Crystal record: RbFeRhF6 (Imma)

The starting structure is that of RbCoCrF6 (Imma), with Co replaced by Fe, and Cr replaced by Rh.

Method
VASP relaxed the atoms and the lattice in PBE+U, with PBE PAW potentials (F, Fe_pv, Rb_sv, Rh_pv), a 520 eV cutoff, Gaussian smearing of 0.05 eV, U = 5.3 eV on Fe d and 4×4×4 k-points along the computed cell's own vectors. r2SCAN was run once at that geometry, with no U, from the same starting spins. The spins are collinear and spin–orbit coupling is left out, so no moment has an orbital part. An atom's moment is the part within a sphere round it, so the atoms' moments needn't add up to the cell's. In a test, such moments on V to Ni lay typically 0.2 to 0.4 μB from measured ordered moments. In a test, a search of spin orders like the one below ended with antiparallel spins for three in four known antiferromagnets, and with parallel ones for seven in eight ferromagnets.

Computing times, on virtual CPUs of a shared server
Method | k-points | Work | Runs | Total CPU time
PBE+U (VASP) | 4×4×4 | 1 cell of 18 atoms, relaxed | 5 | 5.4 h
r2SCAN (VASP) | 4×4×4 | 1 cell of 18 atoms, fixed geometry | 1 | 1.8 h
A total includes any relaxation, mostly from another method's geometry, and further runs for band edges, spin states, other properties or references, whose cells and meshes can differ.

The PBE+U formation energy is against the pure elements, each relaxed by the same method but with no U on Fe. It includes the fitted corrections of Wang et al. (2021) that the Materials Project uses: −0.462 eV for each F and −2.256 eV for each Fe. In a test on known compounds, such values lay typically 0.05 eV per atom from measured enthalpies, and over 0.18 in one case of ten. It doesn't show whether the crystal is stable against other compounds.

Structure
The crystal is orthorhombic (Imma). Its 18-atom cell in fractional coordinates:
a, b, c = 7.498, 7.498, 7.498 Å; α, β, γ = 121.01°, 120.48°, 88.71°
F 0.3208 0.5708 0.75
F 0.9232 0.1732 0.75
F 0.3378 0.1776 0.7633
F 0.9143 0.5745 0.7367
F 0.3378 0.5745 0.1602
F 0.9143 0.1776 0.3398
F 0.6792 0.4292 0.25
F 0.0768 0.8268 0.25
F 0.6622 0.8224 0.2367
F 0.0857 0.4255 0.2633
F 0.6622 0.4255 0.8398
F 0.0857 0.8224 0.6602
Fe 0 0.5 0
Fe 0 0 0.5
Rb 0.3645 0.1145 0.25
Rb 0.6355 0.8855 0.75
Rh 0 0.5 0.5
Rh 0.5 0.5 0

Spin moments in μB, in the same order of atoms:
PBE+U: 0.00 0.00 −0.02 0.02 0.02 −0.02 0.00 0.00 −0.02 0.02 0.02 −0.02 3.79 −3.79 0.00 0.00 0.00 0.00
r2SCAN: 0.00 0.00 −0.03 0.03 0.03 −0.03 0.00 0.00 −0.03 0.03 0.03 −0.03 3.80 −3.80 0.00 0.00 0.00 0.00

Results
Property | Method and value
Net spin moment of the 18-atom cell | PBE+U gives 0.00 μB, r2SCAN gives 0.00 μB
Formation energy | PBE+U gives −2.437 eV/atom
Volume | PBE+U gives 16.37 Å³ per atom

In PBE+U the state given has antiparallel spins that cancel, and a gap at the computed k-points. Its spins started with sizes of 5 μB on Fe. The crystal was first relaxed from a start with parallel spins, and one other pattern of signs was then tried at that geometry. That lay 5 meV per atom of Fe below the first state, so it was relaxed in its turn and is the one given. The first had parallel spins, with a net moment of 8.00 μB for this cell. So small a difference leaves the true order open. The relaxation kept the symmetry of the atoms and their starting spins. Any distortions of under 0.02 Å were then averaged out.